Relaxed structures: LaNiCu2

The amount of Y in LaNiCu2 was varied, by putting it in place of one La atom in cells of 32 and 16 atoms. In each cell the atoms and the lattice relaxed.

LaNiCu2 (P63/mmc), relaxed in PBEsol (VASP):
{"group": "P6_3/mmc", "cell": {"a": 4.122, "c": 9.516}, "sites": [["Cu", "4f", "1/3", "2/3", 0.5489], ["La", "2c", "1/3", "2/3", 0.25], ["Ni", "2a", 0, 0, 0]]}

LaNiCu2 (P63/mmc), relaxed in optPBE-vdW (VASP):
{"group": "P6_3/mmc", "cell": {"a": 4.216, "c": 9.661}, "sites": [["Cu", "4f", "1/3", "2/3", 0.5525], ["La", "2c", "1/3", "2/3", 0.25], ["Ni", "2a", 0, 0, 0]]}

Y substituting for La in LaNiCu2 (P63/mmc), 12.5% Y, relaxed in r2SCAN (VASP):
{"group": "P-6m2", "cell": {"a": 8.277, "c": 9.603}, "sites": [["Cu", "2g", 0, 0, 0.2917], ["Cu", "2i", "2/3", "1/3", 0.2023], ["Cu", "6n", 0.1658, 0.3317, 0.1979], ["Cu", "6n", 0.5, 0.0001, 0.2984], ["La", "1f", "2/3", "1/3", 0.5], ["La", "3j", 0.5008, 0.0016, 0], ["La", "3k", 0.1663, 0.3326, 0.5], ["Ni", "2h", "1/3", "2/3", 0.2514], ["Ni", "6n", 0.3325, 0.1662, 0.2431], ["Y", "1a", 0, 0, 0]]}

Y substituting for La in LaNiCu2 (P63/mmc), 12.5% Y, relaxed in PBEsol (VASP):
{"group": "P-6m2", "cell": {"a": 8.224, "c": 9.457}, "sites": [["Cu", "2g", 0, 0, 0.2928], ["Cu", "2i", "2/3", "1/3", 0.201], ["Cu", "6n", 0.166, 0.332, 0.1964], ["Cu", "6n", 0.5001, 0.0001, 0.2999], ["La", "1f", "2/3", "1/3", 0.5], ["La", "3j", 0.5008, 0.0016, 0], ["La", "3k", 0.1661, 0.3323, 0.5], ["Ni", "2h", "1/3", "2/3", 0.2517], ["Ni", "6n", 0.3326, 0.1663, 0.243], ["Y", "1a", 0, 0, 0]]}

Y substituting for La in LaNiCu2 (P63/mmc), 12.5% Y, relaxed in optPBE-vdW (VASP):
{"group": "P-6m2", "cell": {"a": 8.41, "c": 9.596}, "sites": [["Cu", "2g", 0, 0, 0.2956], ["Cu", "2i", "2/3", "1/3", 0.198], ["Cu", "6n", 0.0003, 0.5002, 0.3032], ["Cu", "6n", 0.1654, 0.3308, 0.1922], ["La", "1f", "2/3", "1/3", 0.5], ["La", "3j", 0.5008, 0.0016, 0], ["La", "3k", 0.166, 0.3319, 0.5], ["Ni", "2h", "1/3", "2/3", 0.2504], ["Ni", "6n", 0.3328, 0.1664, 0.2442], ["Y", "1a", 0, 0, 0]]}

Y substituting for La in LaNiCu2 (P63/mmc), 25% Y, relaxed in r2SCAN (VASP):
16
Lattice="4.1298 0 0 -2.0649 3.5765 0 0 0 19.0258" pbc="T T T"
Ni 0 0 0.182
Cu 2.065 1.192 0.639
Y 0 2.384 2.378
Cu 2.065 1.192 4.117
Ni 0 0 4.574
Cu 0 2.384 5.117
La 2.065 1.192 7.037
Cu 0 2.384 9.003
Ni 0 0 9.466
Cu 2.065 1.192 9.925
La 0 2.384 11.891
Cu 2.065 1.192 13.857
Ni 0 0 14.316
Cu 0 2.384 14.779
La 2.065 1.192 16.746
Cu 0 2.384 18.665

Y substituting for La in LaNiCu2 (P63/mmc), 25% Y, relaxed in PBEsol (VASP):
16
Lattice="4.1042 0 0 -2.0521 3.5544 0 0 0 18.7372" pbc="T T T"
Ni 0 0 0.175
Cu 2.052 1.185 0.642
Y 0 2.37 2.342
Cu 2.052 1.185 4.042
Ni 0 0 4.509
Cu 0 2.37 5.057
La 2.052 1.185 6.932
Cu 0 2.37 8.855
Ni 0 0 9.316
Cu 2.052 1.185 9.787
La 0 2.37 11.711
Cu 2.052 1.185 13.635
Ni 0 0 14.105
Cu 0 2.37 14.567
La 2.052 1.185 16.49
Cu 0 2.37 18.364

Y substituting for La in LaNiCu2 (P63/mmc), 25% Y, relaxed in optPBE-vdW (VASP):
16
Lattice="4.1965 0 0 -2.0983 3.6343 0 0 0 19.0047" pbc="T T T"
Ni 0 0 0.175
Cu 2.098 1.211 0.706
Y 0 2.423 2.376
Cu 2.098 1.211 4.045
Ni 0 0 4.576
Cu 0 2.423 5.148
La 2.098 1.211 7.018
Cu 0 2.423 8.941
Ni 0 0 9.455
Cu 2.098 1.211 9.957
La 0 2.423 11.878
Cu 2.098 1.211 13.799
Ni 0 0 14.301
Cu 0 2.423 14.815
La 2.098 1.211 16.738
Cu 0 2.423 18.608
